Relaxed structures: Sc8C2N3

Films of Sc8C2N3 with (110) faces were cut to different thicknesses. Each has the bulk's composition, and bare surfaces. Indices refer to the conventional cell of the ordered crystal (C2/m). The in-plane lattice was held at the bulk's, and all atoms relaxed.

The (110) surface of Sc8C2N3 (C2/m), 5.5 Å film, relaxed in r2SCAN:
13
Lattice="5.6331 0.0004 0 -1.8534 6.2502 0 0 0 17.1846" pbc="T T F"
Sc 2.194 0.714 6.422
Sc 1.03 3.711 6.721
C 1.809 5.667 7.22
N 2.74 2.538 7.298
Sc 4.629 1.433 7.909
Sc 3.695 4.489 7.863
N 0 3.41 8.592
Sc 1.939 2.331 9.321
Sc 1.005 5.387 9.276
N 2.894 4.281 9.887
C 3.824 1.152 9.965
Sc 4.603 3.108 10.464
Sc 3.439 6.105 10.763

The (110) surface of Sc8C2N3 (C2/m), 5.5 Å film, relaxed in PBEsol:
13
Lattice="5.5902 0.0001 0 -1.8396 6.1956 0 0 0 17.1846" pbc="T T F"
Sc 2.156 0.701 6.468
Sc 1.025 3.678 6.724
C 1.812 5.618 7.219
N 2.732 2.52 7.287
Sc 4.592 1.426 7.928
Sc 3.672 4.442 7.886
N 0 3.38 8.592
Sc 1.918 2.317 9.298
Sc 0.999 5.333 9.257
N 2.858 4.24 9.897
C 3.779 1.141 9.965
Sc 4.565 3.082 10.461
Sc 3.435 6.059 10.717

The (110) surface of Sc8C2N3 (C2/m), 11.0 Å film, relaxed in r2SCAN:
26
Lattice="5.6331 0.0004 0 -1.8534 6.2502 0 0 0 22.7034" pbc="T T F"
Sc 2.184 0.715 6.419
Sc 1.048 3.715 6.673
C 1.821 5.671 7.171
N 2.761 2.548 7.262
Sc 4.608 1.447 7.925
Sc 3.693 4.463 7.911
N -0.014 3.415 8.5
Sc 1.002 5.378 9.229
Sc 1.889 2.331 9.265
C 3.734 1.121 9.967
N 2.811 4.264 9.957
Sc 4.615 3.092 10.598
Sc 3.611 6.205 10.684
Sc 2.023 4.024 12.019
Sc 2.872 0.887 12.105
C 3.753 2.858 12.737
N 2.823 5.965 12.747
Sc -0.035 1.648 13.438
Sc -1.001 4.851 13.474
N 1.868 0.564 14.203
Sc 2.879 2.532 14.778
Sc 1.941 5.766 14.793
N 4.726 1.431 15.442
C 3.813 4.558 15.533
Sc 0.806 0.263 16.031
Sc -0.33 3.264 16.285

The (110) surface of Sc8C2N3 (C2/m), 11.0 Å film, relaxed in PBEsol:
26
Lattice="5.5902 0.0001 0 -1.8396 6.1956 0 0 0 22.7034" pbc="T T F"
Sc 2.138 0.695 6.509
Sc 1.046 3.68 6.71
C 1.82 5.62 7.196
N 2.743 2.525 7.284
Sc 4.567 1.437 7.966
Sc 3.664 4.416 7.963
N -0.012 3.38 8.518
Sc 0.995 5.325 9.247
Sc 1.872 2.315 9.291
C 3.702 1.109 9.978
N 2.791 4.228 9.972
Sc 4.582 3.068 10.606
Sc 3.591 6.151 10.69
Sc 1.999 3.988 12.013
Sc 2.848 0.876 12.098
C 3.728 2.835 12.725
N 2.799 5.911 12.732
Sc -0.032 1.629 13.412
Sc -0.995 4.815 13.457
N 1.852 0.563 14.186
Sc 2.863 2.507 14.738
Sc 1.927 5.723 14.74
N 4.687 1.419 15.419
C 3.771 4.519 15.508
Sc 0.793 0.264 15.994
Sc -0.298 3.249 16.194

The (110) surface of Sc8C2N3 (C2/m), 16.6 Å film, relaxed in r2SCAN:
39
Lattice="5.6331 0.0004 0 -1.8534 6.2502 0 0 0 28.2221" pbc="T T F"
Sc 2.198 0.72 6.387
Sc 1.054 3.717 6.649
C 1.823 5.67 7.147
N 2.767 2.553 7.241
Sc 4.614 1.45 7.903
Sc 3.696 4.468 7.892
N -0.015 3.413 8.466
Sc 1.891 2.329 9.242
Sc 0.999 5.38 9.208
C 3.735 1.119 9.936
N 2.81 4.265 9.936
Sc 4.614 3.094 10.581
Sc 3.608 6.206 10.672
Sc 2.02 4.019 12.01
Sc 2.87 0.888 12.086
C 3.758 2.856 12.703
N 2.816 5.966 12.72
Sc -0.04 1.632 13.458
Sc -1.017 4.863 13.475
N 1.854 0.569 14.111
Sc 2.871 2.525 14.747
Sc 1.894 5.756 14.764
N 4.672 1.423 15.502
C 3.729 4.533 15.519
Sc 0.838 0.25 16.136
Sc -0.166 3.369 16.212
Sc 3.879 1.183 17.55
Sc 2.873 4.295 17.641
C 5.606 0.019 18.287
N 4.677 3.123 18.286
Sc 0.855 2.008 19.014
Sc -0.037 5.059 18.98
N 1.869 3.975 19.756
Sc 3.792 2.921 20.33
Sc 2.873 5.939 20.319
N -0.912 4.835 20.981
C 0.031 1.718 21.075
Sc 0.8 3.672 21.573
Sc 1.51 0.418 21.835

The (110) surface of Sc8C2N3 (C2/m), 16.6 Å film, relaxed in PBEsol:
39
Lattice="5.5902 0.0001 0 -1.8396 6.1956 0 0 0 28.2221" pbc="T T F"
Sc 2.153 0.701 6.5
Sc 1.054 3.684 6.709
C 1.824 5.622 7.196
N 2.75 2.531 7.288
Sc 4.575 1.442 7.968
Sc 3.669 4.422 7.968
N -0.01 3.381 8.51
Sc 1.875 2.315 9.291
Sc 0.994 5.328 9.25
C 3.704 1.108 9.971
N 2.793 4.23 9.975
Sc 4.582 3.07 10.616
Sc 3.586 6.152 10.704
Sc 1.997 3.983 12.03
Sc 2.847 0.876 12.108
C 3.73 2.832 12.713
N 2.794 5.913 12.731
Sc -0.041 1.616 13.463
Sc -1.008 4.823 13.48
N 1.84 0.564 14.111
Sc 2.848 2.5 14.743
Sc 1.88 5.707 14.759
N 4.636 1.411 15.491
C 3.7 4.492 15.509
Sc 0.833 0.252 16.114
Sc -0.157 3.341 16.192
Sc 3.844 1.171 17.519
Sc 2.848 4.254 17.606
N 4.637 3.093 18.247
C 5.566 0.02 18.252
Sc -0.035 5.009 18.932
Sc 0.845 1.995 18.972
N 1.85 3.942 19.712
Sc 3.761 2.902 20.254
Sc 2.855 5.882 20.254
N -0.91 4.792 20.935
C 0.015 1.702 21.026
Sc 0.786 3.64 21.513
Sc 1.527 0.427 21.722
